Relaxed structures: SnGeSe2

In SnGeSe2, a fraction x of the Sn atoms was replaced by Pb. Every composition used one cell of 8 atoms with 2 of these sites, and the atoms and the lattice relaxed.

SnPbGe2Se4 (Pm), relaxed in rVV10:
{"group": "Pm", "cell": {"a": 4.531, "b": 4.124, "c": 11.638, "beta": 90.15}, "sites": [["Ge", "1b", 0.1328, 0.5, 0.8693], ["Ge", "1b", 0.3687, 0.5, 0.3738], ["Pb", "1a", 0.8864, 0, 0.1111], ["Se", "1a", 0.5052, 0, 0.8599], ["Se", "1a", 0.9939, 0, 0.3671], ["Se", "1b", 0.0424, 0.5, 0.6521], ["Se", "1b", 0.4425, 0.5, 0.1551], ["Sn", "1a", 0.628, 0, 0.6114]]}

PbGeSe2 (Pmc21), relaxed in rVV10:
{"group": "Pmc2_1", "cell": {"a": 4.172, "b": 4.471, "c": 11.767}, "sites": [["Ge", "2b", 0.5, 0.3826, 0.3701], ["Pb", "2a", 0, 0.1316, 0.6072], ["Se", "2a", 0, 0.2413, 0.8671], ["Se", "2b", 0.5, 0.3141, 0.1556]]}
